Relaxed structures: Pb2CGe

Shear strain was applied to Pb2CGe between [001] and [100]. The strain is the decrease of the right angle between them, in hundredths of a radian. Indices refer to the conventional cell of the ordered crystal (P-4m2). Only the atoms relaxed in the strained cells.

Pb2CGe (P-4m2), +0.75% shear strain between [001] and [100], relaxed in PBE (GPAW) (doubtful):
{"group": "Pm", "cell": {"a": 4.071, "b": 4.071, "c": 6.224, "beta": 90.43}, "sites": [["C", "1b", 0.4987, 0.5, 0.5], ["Ge", "1a", 0.0032, 0, 0], ["Pb", "1a", 0.5011, 0, 0.706], ["Pb", "1b", 0.9971, 0.5, 0.294]]}

Pb2CGe (P-4m2), +1.5% shear strain between [001] and [100], relaxed in PBE (GPAW) (doubtful):
{"group": "Pm", "cell": {"a": 4.071, "b": 4.071, "c": 6.224, "beta": 90.86}, "sites": [["C", "1b", 0.4974, 0.5, 0.5], ["Ge", "1a", 0.0064, 0, 0.0001], ["Pb", "1a", 0.5021, 0, 0.706], ["Pb", "1b", 0.9941, 0.5, 0.294]]}

Pb2CGe (P-4m2), +2.25% shear strain between [001] and [100], relaxed in PBE (GPAW) (doubtful):
{"group": "Pm", "cell": {"a": 4.071, "b": 4.071, "c": 6.224, "beta": 91.29}, "sites": [["C", "1b", 0.4956, 0.5, 0.5], ["Ge", "1a", 0.0102, 0, 0.0002], ["Pb", "1a", 0.5037, 0, 0.7059], ["Pb", "1b", 0.9905, 0.5, 0.2939]]}
